Computed properties of HfNb2MoC4 (C2/m)

The starting structure is that of VNbC2 (R-3m), with V replaced by equal parts of Hf and Mo in one ordered arrangement.

r2SCAN: meta-GGA DFT (VASP), gave the structure
PBEsol: plane-wave DFT (GPAW), relaxed for itself
PET-MAD-S 1.6: machine-learned potential, relaxed for itself

Computing times, on virtual CPUs of a shared AMD EPYC server
Method | k-points | One run
r2SCAN (VASP) | 13×13×8 | not given
r2SCAN (GPAW) | 13×13×8 | 7.9 min on 8 CPUs
PBEsol (GPAW) | 13×13×8 | 3.5 min on 6 CPUs
r2SCAN-L (VASP) | 13×13×8 | not given
PET-MAD-S 1.6 | n/a | under 1 s on 1 CPU
PBEsol+DMFT (w2dynamics) | 12×12×6 | not given
One run is the wall time to compute the 8-atom cell from scratch, at fixed geometry with those k-points, plus any analysis of its bands, orbitals and charges, which differs between methods. DMFT's k-points and times are for primitive cells, which can have fewer atoms, and one run covers its bands and all the iterations of its loop.

The formation energy's elemental references include diamond-cubic C. The density of states is a broadened average over interpolated bands, and can be 20% or more from the value at the Fermi level itself.

The crystal is monoclinic (C2/m). Its primitive cell in JSON:
{"lattice_angstrom": [[5.2493, -1.5831, 0.0044], [5.2493, 1.5831, 0.0044], [-0.962, 0.0, 5.4285]], "species": ["C", "C", "C", "C", "Nb", "Nb", "Mo", "Hf"], "fractional": [[0.6254, 0.6254, 0.3799], [0.3746, 0.3746, 0.6201], [0.127, 0.127, 0.8723], [0.873, 0.873, 0.1277], [0.7483, 0.7483, 0.7454], [0.2517, 0.2517, 0.2546], [0.0, 0.0, 0.5], [0.5, 0.5, 0.0]]}

Property | Method and value
Formation energy (eV/atom) | r2SCAN gives −0.630, PBEsol gives −0.560, PET-MAD-S 1.6 gives −0.624
Volume per atom (Å³) | r2SCAN gives 11.28, PBEsol gives 11.04, PET-MAD-S 1.6 gives 11.25
Bulk modulus (GPa) | PET-MAD-S 1.6 gives 282
Density of states at E_F (states/eV per atom) | r2SCAN gives 0.41, PBEsol gives 0.42

It has no band gap in r2SCAN, and the states at the Fermi level are mainly Mo d and Nb d. Dynamical mean-field theory (PBEsol+DMFT in w2dynamics; U = 3.2 eV and J = 0.53 eV on Mo d; U = 3 eV and J = 0.48 eV on Nb d) describes the paramagnet at 600 K. Such results depend on U and J. The paramagnet is a Fermi liquid. It has a mass enhancement of 1.1 and no large unscreened d moment.

At 0 K, PBEsol finds no imaginary vibration at the zone centre, though PET-MAD-S 1.6 finds it unstable, with imaginary vibration in a supercell of 64 atoms (down to 123i cm⁻¹).